Trigonal Ta2NbVC2 from first principles

This crystal was modelled from TaNbC (P3m1; itself made from Ta2C by substitution) by making a 1 + 1 superlattice of Nb and V (0001) planes.

Method
GPAW relaxed the cell in PBE, with GPAW's PBE PAW data sets, plane waves to 500 eV, Gaussian smearing of 0.1 eV. That geometry also served for r2SCAN (VASP). A copy was also relaxed with the machine-learned potential SevenNet-0.

Computing times, on virtual CPUs of a shared server
Method | k-points | One run
PBE (GPAW) | 15×15×4 | 2.7 min on 2 CPUs
r2SCAN (VASP) | 15×15×4 | not given
SevenNet-0 | n/a | under 1 s on 1 CPU
One run is the wall time to compute the 6-atom cell from scratch, at fixed geometry with those k-points, plus any analysis of its bands, orbitals and charges, which differs between methods.

The density of states is a broadened average over interpolated bands, and can be 20% or more from the value at the Fermi level itself. The formation energy's elemental references include diamond-cubic C.

Properties
Method | Formation energy (eV/atom) | Volume per atom (Å³) | Bulk modulus (GPa) | Density of states within 0.4 eV of E_F (states/eV per atom)
PBE | −0.558 | 13.32 | n/a | 0.46
SevenNet-0 | −0.535 | 13.53 | 198 | n/a
r2SCAN | n/a | n/a | n/a | 0.38

It has no band gap in PBE, and the states at the Fermi level are mainly V d and Ta d.

Stability
At 0 K, SevenNet-0 finds no imaginary vibration in a supercell of 24 atoms.

Structure
The crystal is trigonal (P3m1). Its primitive cell in extended XYZ format, in Å:
6
Lattice="3.0835 0 0 -1.5417 2.6704 0 0 0 9.7057" pbc="T T T"
C 0 0 4.8
C 0 0 0.113
V 1.542 0.89 1.197
Nb 1.542 0.89 6.066
Ta 0 1.78 3.54
Ta 0 1.78 8.548